Relaxed structures: Cd2SnSe3S

A uniaxial stress strained Cd2SnSe3S along [001]. Positive strain is tensile. Indices refer to the conventional cell of the ordered crystal (Cm). On the tetragonal axes of the simpler crystal in which Se and S aren't told apart, [001] is of the type <111>. The atoms and the rest of the lattice relaxed, so that the only stress is the imposed one.

Cd2SnSe3S (Cm), +1.2% uniaxial strain along [001], relaxed in HSE06 (VASP):
{"group": "Cm", "cell": {"a": 8.673, "b": 8.534, "c": 7.073, "beta": 127.46}, "sites": [["Cd", "4b", 0.0034, 0.2461, 0.5034], ["S", "2a", 0.1216, 0, 0.765], ["Se", "2a", 0.1385, 0.5, 0.779], ["Se", "4b", 0.1152, 0.2558, 0.2261], ["Sn", "2a", 0.0028, 0, 0.997]]}

Cd2SnSe3S (Cm), +1.2% uniaxial strain along [001], relaxed in PBEsol (VASP):
{"group": "Cm", "cell": {"a": 8.449, "b": 8.285, "c": 7.021, "beta": 126.84}, "sites": [["Cd", "4b", 0.0031, 0.2456, 0.5026], ["S", "2a", 0.1368, 0, 0.7725], ["Se", "2a", 0.1302, 0.5, 0.7842], ["Se", "4b", 0.1118, 0.2681, 0.2206], ["Sn", "2a", 0.0032, 0, 0.9969]]}

Cd2SnSe3S (Cm), +1.2% uniaxial strain along [001], relaxed in r2SCAN (VASP):
{"group": "Cm", "cell": {"a": 8.606, "b": 8.459, "c": 7.085, "beta": 127.32}, "sites": [["Cd", "4b", 0.0034, 0.2454, 0.5031], ["S", "2a", 0.128, 0, 0.7692], ["Se", "2a", 0.1351, 0.5, 0.7797], ["Se", "4b", 0.1135, 0.2601, 0.2241], ["Sn", "2a", 0.003, 0, 0.9969]]}

Cd2SnSe3S (Cm), +2.4% uniaxial strain along [001], relaxed in HSE06 (VASP):
{"group": "Cm", "cell": {"a": 8.662, "b": 8.482, "c": 7.128, "beta": 127.18}, "sites": [["Cd", "4b", 0.001, 0.2549, 0.4973], ["S", "2a", 0.3552, 0, 0.233], ["Se", "2a", 0.3611, 0.5, 0.2235], ["Se", "4b", 0.3877, 0.2439, 0.7728], ["Sn", "2a", 0.0064, 0, 0.0033]]}

Cd2SnSe3S (Cm), +2.4% uniaxial strain along [001], relaxed in PBEsol (VASP):
{"group": "Cm", "cell": {"a": 8.437, "b": 8.232, "c": 7.054, "beta": 126.3}, "sites": [["Cd", "4b", 0.0017, 0.2553, 0.498], ["S", "2a", 0.3629, 0, 0.2259], ["Se", "2a", 0.3475, 0.5, 0.2183], ["Se", "4b", 0.3898, 0.2315, 0.7781], ["Sn", "2a", 0.0068, 0, 0.0034]]}

Cd2SnSe3S (Cm), +2.4% uniaxial strain along [001], relaxed in r2SCAN (VASP):
{"group": "Cm", "cell": {"a": 8.592, "b": 8.403, "c": 7.11, "beta": 126.68}, "sites": [["Cd", "4b", 0.0016, 0.2555, 0.4976], ["S", "2a", 0.3574, 0, 0.2291], ["Se", "2a", 0.3566, 0.5, 0.2226], ["Se", "4b", 0.3882, 0.2395, 0.7749], ["Sn", "2a", 0.0065, 0, 0.0034]]}

Cd2SnSe3S (Cm), +3.6% uniaxial strain along [001], relaxed in HSE06 (VASP):
{"group": "Cm", "cell": {"a": 8.661, "b": 8.435, "c": 7.137, "beta": 126.5}, "sites": [["Cd", "4b", 0.002, 0.2559, 0.4979], ["S", "2a", 0.3536, 0, 0.2311], ["Se", "2a", 0.3628, 0.5, 0.226], ["Se", "4b", 0.3863, 0.2437, 0.7717], ["Sn", "2a", 0.007, 0, 0.0037]]}

Cd2SnSe3S (Cm), +3.6% uniaxial strain along [001], relaxed in PBEsol (VASP):
{"group": "Cm", "cell": {"a": 8.427, "b": 8.181, "c": 7.066, "beta": 125.57}, "sites": [["Cd", "4b", 0.0029, 0.2562, 0.4986], ["S", "2a", 0.3615, 0, 0.2242], ["Se", "2a", 0.3489, 0.5, 0.2208], ["Se", "4b", 0.3883, 0.231, 0.777], ["Sn", "2a", 0.0073, 0, 0.0037]]}

Cd2SnSe3S (Cm), +3.6% uniaxial strain along [001], relaxed in r2SCAN (VASP):
{"group": "Cm", "cell": {"a": 8.583, "b": 8.353, "c": 7.122, "beta": 125.96}, "sites": [["Cd", "4b", 0.0027, 0.2565, 0.4982], ["S", "2a", 0.3559, 0, 0.2273], ["Se", "2a", 0.358, 0.5, 0.225], ["Se", "4b", 0.3868, 0.2392, 0.7738], ["Sn", "2a", 0.007, 0, 0.0037]]}

Cd2SnSe3S (Cm), +3.6% uniaxial strain along [001], other dimensions held, relaxed in HSE06 (VASP):
{"group": "Cm", "cell": {"a": 8.791, "b": 8.578, "c": 7.121, "beta": 127.12}, "sites": [["Cd", "4b", 0.0018, 0.2562, 0.4975], ["S", "2a", 0.3512, 0, 0.2333], ["Se", "2a", 0.3681, 0.5, 0.2292], ["Se", "4b", 0.385, 0.2477, 0.7695], ["Sn", "2a", 0.007, 0, 0.0037]]}

Cd2SnSe3S (Cm), +3.6% uniaxial strain along [001], other dimensions held, relaxed in PBEsol (VASP):
{"group": "Cm", "cell": {"a": 8.576, "b": 8.341, "c": 7.04, "beta": 126.27}, "sites": [["Cd", "4b", 0.4973, 0.2432, 0.5018], ["S", "2a", 0.1417, 0.5, 0.774], ["Se", "2a", 0.145, 0, 0.7758], ["Se", "4b", 0.113, 0.2641, 0.2252], ["Sn", "2a", 0.4927, 0.5, 0.9963]]}

Cd2SnSe3S (Cm), +3.6% uniaxial strain along [001], other dimensions held, relaxed in r2SCAN (VASP):
{"group": "Cm", "cell": {"a": 8.732, "b": 8.515, "c": 7.092, "beta": 126.65}, "sites": [["Cd", "4b", 0.4974, 0.243, 0.5023], ["S", "2a", 0.147, 0.5, 0.7709], ["Se", "2a", 0.1361, 0, 0.7714], ["Se", "4b", 0.1145, 0.2564, 0.2283], ["Sn", "2a", 0.493, 0.5, 0.9964]]}
